Relaxed structures: NiAl

The amount of Mn in strained NiAl was varied, by putting it in place of one Ni atom in cells of 32, 16 and 8 atoms. In each cell the atoms and the lattice normal to the strained plane relaxed.

NiAl (Cmmm), under +1.6% of biaxial strain in the (110) plane, relaxed in PBEsol (VASP):
{"group": "Cmmm", "cell": {"a": 4.006, "b": 4.113, "c": 2.909}, "sites": [["Al", "2c", 0, 0.5, 0.5], ["Ni", "2a", 0, 0, 0]]}

NiAl (Cmmm), under +1.6% of biaxial strain in the (110) plane, relaxed in SCAN (VASP):
{"group": "Cmmm", "cell": {"a": 3.975, "b": 4.113, "c": 2.909}, "sites": [["Al", "2c", 0, 0.5, 0.5], ["Ni", "2a", 0, 0, 0]]}

NiAl (Cmmm), under +1.6% of biaxial strain in the (110) plane, relaxed in LDA (CP2K):
{"group": "Cmmm", "cell": {"a": 3.908, "b": 4.113, "c": 2.909}, "sites": [["Al", "2c", 0, 0.5, 0.5], ["Ni", "2a", 0, 0, 0]]}

Mn substituting for Ni in NiAl (Cmmm), under +1.6% of biaxial strain in the (110) plane, 6.25% Mn, relaxed in PBEsol (VASP):
{"group": "Immm", "cell": {"a": 8.02, "b": 8.227, "c": 11.634}, "sites": [["Al", "8l", 0, 0.2487, 0.3752], ["Al", "8l", 0, 0.2492, 0.1244], ["Al", "8m", 0.2489, 0, 0.3754], ["Al", "8m", 0.2498, 0, 0.1247], ["Mn", "2a", 0, 0, 0], ["Ni", "2b", 0, 0.5, 0.5], ["Ni", "2c", 0, 0, 0.5], ["Ni", "2d", 0, 0.5, 0], ["Ni", "4i", 0, 0, 0.2474], ["Ni", "4j", 0, 0.5, 0.2497], ["Ni", "8k", 0.25, 0.25, 0.25], ["Ni", "8n", 0.2491, 0.2482, 0]]}

Mn substituting for Ni in NiAl (Cmmm), under +1.6% of biaxial strain in the (110) plane, 25% Mn, relaxed in PBEsol (VASP):
8
Lattice="2.9085 0 -4.0106 2.9085 0 4.0106 -2.9085 -4.1133 0" pbc="T T T"
Ni 0 -2.057 -2.005
Al 1.454 0 -2.005
Al -1.454 -2.057 0
Al 1.454 -2.057 0
Mn 0 0 0
Ni 2.909 0 0
Ni 0 -2.057 2.005
Al 1.454 0 2.005

Mn substituting for Ni in NiAl (Cmmm), under +1.6% of biaxial strain in the (110) plane, 25% Mn, relaxed in SCAN (VASP):
8
Lattice="2.9085 0 -3.98 2.9085 0 3.98 -2.9085 -4.1133 0" pbc="T T T"
Ni 0 -2.057 -1.99
Al 1.454 0 -1.99
Al -1.454 -2.057 0
Al 1.454 -2.057 0
Mn 0 0 0
Ni 2.909 0 0
Ni 0 -2.057 1.99
Al 1.454 0 1.99

Mn substituting for Ni in NiAl (Cmmm), under +1.6% of biaxial strain in the (110) plane, 25% Mn, relaxed in LDA (CP2K):
8
Lattice="2.9085 0 -3.9172 2.9085 0 3.9172 -2.9085 -4.1133 0" pbc="T T T"
Ni 0 -2.057 -1.959
Al 1.454 0 -1.959
Al -1.454 -2.057 0
Al 1.454 -2.057 0
Mn 0 0 0
Ni 2.909 0 0
Ni 0 -2.057 1.959
Al 1.454 0 1.959
